Relaxed structures: Ba2TaSnO6

In Ba2TaSnO6, every Ba atom was replaced by Ca, Sr or Pb. Each began in the structure of Ba2TaSnO6, and the atoms and the lattice relaxed within its symmetry.

Sr2TaSnO6 (P4/mmm), held on the lattice of Ba2TaSnO6, relaxed in PBE (VASP):
{"group": "P4/mmm", "cell": {"a": 4.189, "c": 8.559}, "sites": [["O", "2e", 0, 0.5, 0.5], ["O", "2f", 0, 0.5, 0], ["O", "2g", 0, 0, 0.2306], ["Sn", "1b", 0, 0, 0.5], ["Sr", "2h", 0.5, 0.5, 0.2594], ["Ta", "1a", 0, 0, 0]]}
